Crystal record: In2Ga3N5 (Cm)

This crystal was built from In2Ga3As5 (Cm; itself made from GaAs by substitution) by replacing As by N.

Method
HSE06: hybrid DFT (VASP), gave the structure
r2SCAN: meta-GGA DFT (VASP), relaxed for itself
PET-OMat-S: machine-learned potential, relaxed for itself

Computing times, on virtual CPUs of a shared Intel Xeon server
Method | k-points | One run
HSE06 (VASP) | 4×4×4 | 30 min on 16 CPUs
r2SCAN (VASP) | 7×7×7 | 2.4 min on 6 CPUs
PET-OMat-S | n/a | under 1 s on 1 CPU
One run is the wall time to compute the 10-atom cell from scratch, at fixed geometry with those k-points, plus any analysis of its bands, orbitals and charges, which differs between methods. Semilocal runs correct the energies, forces and stresses of HSE06 (VASP) for a coarse k-mesh, and a single run's time leaves them out.

The HSE06 k-mesh is coarse, which can put its gap about 0.1 eV off.

Structure
The crystal is monoclinic (Cm). Its primitive cell in POSCAR format:
In2Ga3N5
1.0
0 -3.3073 0
-5.4866 1.6536 -0.0041
-1.5015 1.6536 -7.1189
Ga N In
3 5 2
Direct
0.0093 0.0026 0.0161
0.5907 0.7959 0.3855
0.7983 0.3957 0.2009
0.7812 0.1352 0.4272
0.4218 0.9679 0.8757
0.9933 0.7393 0.2473
0.6007 0.5722 0.6293
0.2032 0.3396 0.0668
0.206 0.6064 0.8057
0.3955 0.1953 0.5956

Properties
Property | Method and value
Band gap (eV) | HSE06 gives 1.67, r2SCAN gives 0.86
Formation energy (eV/atom) | HSE06 gives −0.297, r2SCAN gives −0.408, PET-OMat-S gives −0.255
Volume per atom (Å³) | HSE06 gives 12.92, r2SCAN gives 12.99, PET-OMat-S gives 13.37
Bulk modulus (GPa) | PET-OMat-S gives 143
Harmonic-mean electron mass (m_e) | r2SCAN gives 0.099
Harmonic-mean hole mass (m_e) | r2SCAN gives 0.25

In HSE06 the gap is direct; the valence edge is mainly N p; the conduction edge is mainly N s, Ga s and In s. vdW-DF2 typically makes a semiconductor's gap 1.0 eV too narrow. VdW-DF2 in the program VASP disagrees on the band gap, giving 0.08 eV.

Stability
At 0 K, PET-OMat-S finds no imaginary vibration in a supercell of 80 atoms.